Relaxed structures: Sc8C3NS3

One point defect at a time was put into Sc8C3NS3: C vacancy; C-on-S antisite; S interstitial. The perfect cell has 30 atoms. Its lattice was held, and the atoms relaxed.

Sc8C3NS3 (R-3m), relaxed in r2SCAN:
{"group": "R-3m", "cell": {"a": 6.803, "c": 17.545}, "sites": [["C", "9d", 0, 0.5, 0.5], ["N", "3b", 0, 0, 0.5], ["S", "9e", 0, 0.5, 0], ["Sc", "6c", 0, 0, 0.2361], ["Sc", "18h", 0.0014, 0.5007, 0.7642]]}

Sc8C3NS3 (R-3m), relaxed in PBEsol:
{"group": "R-3m", "cell": {"a": 6.734, "c": 17.379}, "sites": [["C", "9d", 0, 0.5, 0.5], ["N", "3b", 0, 0, 0.5], ["S", "9e", 0, 0.5, 0], ["Sc", "6c", 0, 0, 0.2366], ["Sc", "18h", 0.0001, 0.5, 0.7641]]}

Sc8C3NS3 (R-3m), relaxed in r2SCAN+D3(BJ):
{"group": "R-3m", "cell": {"a": 6.772, "c": 17.445}, "sites": [["C", "9d", 0, 0.5, 0.5], ["N", "3b", 0, 0, 0.5], ["S", "9e", 0, 0.5, 0], ["Sc", "6c", 0, 0, 0.2362], ["Sc", "18h", 0.0016, 0.5008, 0.7639]]}

A neutral C vacancy in Sc8C3NS3 (R-3m), 30-atom cell, relaxed in r2SCAN:
{"group": "C2/m", "cell": {"a": 11.784, "b": 6.803, "c": 12.338, "beta": 108.56}, "sites": [["C", "2a", 0, 0, 0], ["C", "4e", 0.25, 0.25, 0], ["C", "4f", 0.25, 0.25, 0.5], ["N", "2b", 0, 0.5, 0], ["N", "2c", 0, 0, 0.5], ["S", "4i", 0.2493, 0.5, 0.2491], ["S", "8j", 0.0005, 0.2524, 0.7481], ["Sc", "4i", 0.1315, 0, 0.8958], ["Sc", "4i", 0.1325, 0, 0.3957], ["Sc", "4i", 0.133, 0.5, 0.8966], ["Sc", "4i", 0.1386, 0.5, 0.3942], ["Sc", "8j", 0.1173, 0.2491, 0.1033], ["Sc", "8j", 0.1227, 0.2397, 0.6069]]}

A neutral C vacancy in Sc8C3NS3 (R-3m), 30-atom cell, relaxed in PBEsol:
{"group": "C2/m", "cell": {"a": 11.664, "b": 6.734, "c": 12.221, "beta": 108.55}, "sites": [["C", "2d", 0, 0.5, 0.5], ["C", "4e", 0.25, 0.25, 0], ["C", "4f", 0.25, 0.25, 0.5], ["N", "2b", 0, 0.5, 0], ["N", "2c", 0, 0, 0.5], ["S", "4i", 0.2497, 0, 0.7492], ["S", "8j", 0.0006, 0.2476, 0.2482], ["Sc", "4i", 0.1312, 0.5, 0.395], ["Sc", "4i", 0.1318, 0.5, 0.8951], ["Sc", "4i", 0.1324, 0, 0.3965], ["Sc", "4i", 0.1385, 0, 0.8932], ["Sc", "8j", 0.1173, 0.2502, 0.6037], ["Sc", "8j", 0.122, 0.2603, 0.1067]]}

A neutral C vacancy in Sc8C3NS3 (R-3m), 30-atom cell, relaxed in r2SCAN+D3(BJ):
{"group": "C2/m", "cell": {"a": 11.729, "b": 6.772, "c": 12.27, "beta": 108.58}, "sites": [["C", "2d", 0, 0.5, 0.5], ["C", "4e", 0.25, 0.25, 0], ["C", "4f", 0.25, 0.25, 0.5], ["N", "2b", 0, 0.5, 0], ["N", "2c", 0, 0, 0.5], ["S", "4i", 0.2493, 0, 0.7491], ["S", "8j", 0.0005, 0.2476, 0.2481], ["Sc", "4i", 0.1315, 0.5, 0.3955], ["Sc", "4i", 0.1325, 0.5, 0.8953], ["Sc", "4i", 0.133, 0, 0.3962], ["Sc", "4i", 0.1382, 0, 0.894], ["Sc", "8j", 0.1175, 0.251, 0.6037], ["Sc", "8j", 0.1227, 0.2595, 0.1071]]}

A neutral C-on-S antisite in Sc8C3NS3 (R-3m), 30-atom cell, relaxed in r2SCAN:
{"group": "C2/m", "cell": {"a": 11.784, "b": 6.803, "c": 12.338, "beta": 108.56}, "sites": [["C", "2c", 0, 0, 0.5], ["C", "4i", 0.2497, 0.5, 0.747], ["C", "8j", 0.0011, 0.2502, 0.2536], ["N", "4i", 0.2483, 0, 0.7461], ["S", "2b", 0, 0.5, 0], ["S", "4e", 0.25, 0.25, 0], ["S", "4f", 0.25, 0.25, 0.5], ["Sc", "4i", 0.1139, 0, 0.3677], ["Sc", "4i", 0.1169, 0, 0.8474], ["Sc", "4i", 0.1171, 0.5, 0.3564], ["Sc", "4i", 0.1185, 0.5, 0.8487], ["Sc", "8j", 0.1199, 0.2368, 0.6304], ["Sc", "8j", 0.1373, 0.249, 0.1549]]}

A neutral C-on-S antisite in Sc8C3NS3 (R-3m), 30-atom cell, relaxed in PBEsol:
{"group": "C2/m", "cell": {"a": 11.664, "b": 6.734, "c": 12.221, "beta": 108.55}, "sites": [["C", "2c", 0, 0, 0.5], ["C", "4i", 0.2489, 0.5, 0.7458], ["C", "8j", 0.0011, 0.2502, 0.2533], ["N", "4i", 0.2482, 0, 0.7459], ["S", "2b", 0, 0.5, 0], ["S", "4e", 0.25, 0.25, 0], ["S", "4f", 0.25, 0.25, 0.5], ["Sc", "4i", 0.1146, 0, 0.3682], ["Sc", "4i", 0.1174, 0, 0.8476], ["Sc", "4i", 0.1183, 0.5, 0.8495], ["Sc", "4i", 0.1183, 0.5, 0.3568], ["Sc", "8j", 0.1209, 0.2366, 0.6312], ["Sc", "8j", 0.1373, 0.2502, 0.1547]]}

A neutral C-on-S antisite in Sc8C3NS3 (R-3m), 30-atom cell, relaxed in r2SCAN+D3(BJ):
{"group": "C2/m", "cell": {"a": 11.729, "b": 6.772, "c": 12.27, "beta": 108.58}, "sites": [["C", "2c", 0, 0, 0.5], ["C", "4i", 0.2494, 0.5, 0.7467], ["C", "8j", 0.001, 0.2502, 0.2534], ["N", "4i", 0.2484, 0, 0.7463], ["S", "2b", 0, 0.5, 0], ["S", "4e", 0.25, 0.25, 0], ["S", "4f", 0.25, 0.25, 0.5], ["Sc", "4i", 0.114, 0, 0.3677], ["Sc", "4i", 0.1168, 0, 0.8481], ["Sc", "4i", 0.1173, 0.5, 0.3565], ["Sc", "4i", 0.1186, 0.5, 0.849], ["Sc", "8j", 0.12, 0.2371, 0.6306], ["Sc", "8j", 0.1369, 0.2488, 0.1542]]}

A neutral S interstitial in Sc8C3NS3 (R-3m), 30-atom cell, relaxed in r2SCAN:
{"group": "R-3m", "cell": {"a": 6.803, "c": 35.089}, "sites": [["C", "18h", 0.0006, 0.5003, 0.2496], ["N", "6c", 0, 0, 0.2491], ["S", "3a", 0, 0, 0], ["S", "9d", 0, 0.5, 0.5], ["S", "9e", 0, 0.5, 0], ["Sc", "6c", 0, 0, 0.1184], ["Sc", "6c", 0, 0, 0.382], ["Sc", "18h", 0.0005, 0.5003, 0.118], ["Sc", "18h", 0.0017, 0.5009, 0.6178]]}

A neutral S interstitial in Sc8C3NS3 (R-3m), 30-atom cell, relaxed in PBEsol:
{"group": "R-3m", "cell": {"a": 6.734, "c": 34.757}, "sites": [["C", "18h", 0.0009, 0.5005, 0.2496], ["N", "6c", 0, 0, 0.2489], ["S", "3a", 0, 0, 0], ["S", "9d", 0, 0.5, 0.5], ["S", "9e", 0, 0.5, 0], ["Sc", "6c", 0, 0, 0.1186], ["Sc", "6c", 0, 0, 0.3817], ["Sc", "18h", 0.0016, 0.5008, 0.8822], ["Sc", "18h", 0.0017, 0.5009, 0.6181]]}

A neutral S interstitial in Sc8C3NS3 (R-3m), 30-atom cell, relaxed in r2SCAN+D3(BJ):
{"group": "R-3m", "cell": {"a": 6.772, "c": 34.89}, "sites": [["C", "18h", 0.0007, 0.5004, 0.2496], ["N", "6c", 0, 0, 0.249], ["S", "3a", 0, 0, 0], ["S", "9d", 0, 0.5, 0.5], ["S", "9e", 0, 0.5, 0], ["Sc", "6c", 0, 0, 0.1185], ["Sc", "6c", 0, 0, 0.3819], ["Sc", "18h", 0.001, 0.5005, 0.1181], ["Sc", "18h", 0.0014, 0.5007, 0.6178]]}
